Relaxed structures: MgPtSb

Films of MgPtSb with (110) faces were cut to different thicknesses. Each has the bulk's composition, and bare surfaces. Indices refer to the conventional cell of the ordered crystal (F-43m). The in-plane lattice was held at the bulk's, and all atoms relaxed.

The (110) surface of MgPtSb (F-43m), 4.5 Å film, relaxed in PBE (VASP):
6
Lattice="6.3491 0 0 0 4.4895 0 0 0 15.2448" pbc="T T F"
Sb 3.259 2.245 6.424
Mg 6.255 2.245 6.569
Pt 4.771 0 6.744
Pt 1.597 2.245 8.5
Mg 3.08 0 8.676
Sb 0.085 0 8.821

The (110) surface of MgPtSb (F-43m), 6.7 Å film, relaxed in PBE (VASP):
9
Lattice="6.3491 0 0 0 4.4895 0 0 0 17.4895" pbc="T T F"
Sb 3.237 2.245 6.411
Pt 4.697 0 6.636
Mg 6.305 2.245 6.597
Sb 0.038 0 8.745
Mg 3.158 0 8.745
Pt 1.66 2.245 8.745
Pt 4.697 0 10.853
Mg 6.305 2.245 10.893
Sb 3.237 2.245 11.078

The (110) surface of MgPtSb (F-43m), 9.0 Å film, relaxed in PBE (VASP):
12
Lattice="6.3491 0 0 0 4.4895 0 0 0 19.7343" pbc="T T F"
Sb 3.201 2.245 6.371
Mg 6.252 2.245 6.645
Pt 4.68 0 6.709
Sb 0.048 0 8.748
Pt 1.677 2.245 8.678
Mg 3.189 0 8.824
Mg 0.015 2.245 10.911
Sb 3.223 2.245 10.986
Pt 4.851 0 11.057
Pt 1.506 2.245 13.025
Mg 3.077 0 13.089
Sb 0.026 0 13.363

The (110) surface of MgPtSb (F-43m), 11.2 Å film, relaxed in PBE (VASP):
15
Lattice="6.3491 0 0 0 4.4895 0 0 0 21.979" pbc="T T F"
Sb 3.207 2.245 6.399
Mg 6.24 2.245 6.637
Pt 4.661 0 6.676
Sb 0.033 0 8.747
Pt 1.648 2.245 8.689
Mg 3.171 0 8.806
Pt 4.826 0 10.99
Mg 0.068 2.245 10.99
Sb 3.218 2.245 10.99
Sb 0.033 0 13.232
Mg 3.171 0 13.173
Pt 1.648 2.245 13.29
Pt 4.661 0 15.303
Mg 6.24 2.245 15.342
Sb 3.207 2.245 15.58
